Relaxed structures: NbW6MoPt4

Biaxial strain was applied to NbW6MoPt4 in the (010) plane. Positive strain is tensile. Indices refer to the conventional cell of the ordered crystal (Pm). The atoms and the rest of the lattice relaxed, so that the only stress is the imposed one.

NbW6MoPt4 (Pm), -1% biaxial strain in the (010) plane, relaxed in PBEsol (VASP):
{"group": "Pm", "cell": {"a": 4.692, "b": 4.512, "c": 8.717, "beta": 90.24}, "sites": [["Mo", "1a", 0.4848, 0, 0.5861], ["Nb", "1a", 0.9851, 0, 0.4151], ["Pt", "1a", 0.0267, 0, 0.7569], ["Pt", "1a", 0.5261, 0, 0.2435], ["Pt", "1b", 0.3975, 0.5, 0.0825], ["Pt", "1b", 0.8964, 0.5, 0.9166], ["W", "1a", 0.0463, 0, 0.0759], ["W", "1a", 0.5463, 0, 0.9219], ["W", "1b", 0.4094, 0.5, 0.7573], ["W", "1b", 0.435, 0.5, 0.4156], ["W", "1b", 0.9152, 0.5, 0.2416], ["W", "1b", 0.9286, 0.5, 0.5871]]}

NbW6MoPt4 (Pm), +1% biaxial strain in the (010) plane, relaxed in PBEsol (VASP):
{"group": "Pm", "cell": {"a": 4.787, "b": 4.441, "c": 8.893, "beta": 90.24}, "sites": [["Mo", "1a", 0.4802, 0, 0.586], ["Nb", "1a", 0.9831, 0, 0.415], ["Pt", "1a", 0.0285, 0, 0.7583], ["Pt", "1a", 0.5288, 0, 0.2421], ["Pt", "1b", 0.3943, 0.5, 0.0812], ["Pt", "1b", 0.8928, 0.5, 0.9176], ["W", "1a", 0.046, 0, 0.0758], ["W", "1a", 0.5459, 0, 0.9221], ["W", "1b", 0.411, 0.5, 0.7562], ["W", "1b", 0.4395, 0.5, 0.4152], ["W", "1b", 0.9185, 0.5, 0.2422], ["W", "1b", 0.9288, 0.5, 0.5884]]}

NbW6MoPt4 (Pm), +2% biaxial strain in the (010) plane, relaxed in PBEsol (VASP):
{"group": "Pm", "cell": {"a": 4.835, "b": 4.407, "c": 8.981, "beta": 90.24}, "sites": [["Mo", "1a", 0.4776, 0, 0.5856], ["Nb", "1a", 0.9822, 0, 0.4153], ["Pt", "1a", 0.0302, 0, 0.7593], ["Pt", "1a", 0.5309, 0, 0.2411], ["Pt", "1b", 0.3923, 0.5, 0.0802], ["Pt", "1b", 0.8905, 0.5, 0.9183], ["W", "1a", 0.0455, 0, 0.0759], ["W", "1a", 0.5452, 0, 0.922], ["W", "1b", 0.4123, 0.5, 0.7554], ["W", "1b", 0.4418, 0.5, 0.415], ["W", "1b", 0.9212, 0.5, 0.2427], ["W", "1b", 0.9278, 0.5, 0.5893]]}

NbW6MoPt4 (Pm), +2% biaxial strain in the (010) plane, other dimensions held, relaxed in PBEsol (VASP):
{"group": "Pm", "cell": {"a": 4.835, "b": 4.476, "c": 8.981, "beta": 90.24}, "sites": [["Mo", "1a", 0.4785, 0, 0.5864], ["Nb", "1a", 0.9826, 0, 0.4144], ["Pt", "1a", 0.0287, 0, 0.7589], ["Pt", "1a", 0.529, 0, 0.2416], ["Pt", "1b", 0.3931, 0.5, 0.0811], ["Pt", "1b", 0.8913, 0.5, 0.9175], ["W", "1a", 0.0457, 0, 0.0751], ["W", "1a", 0.5456, 0, 0.9225], ["W", "1b", 0.4105, 0.5, 0.7566], ["W", "1b", 0.4435, 0.5, 0.4159], ["W", "1b", 0.919, 0.5, 0.2415], ["W", "1b", 0.9298, 0.5, 0.5885]]}
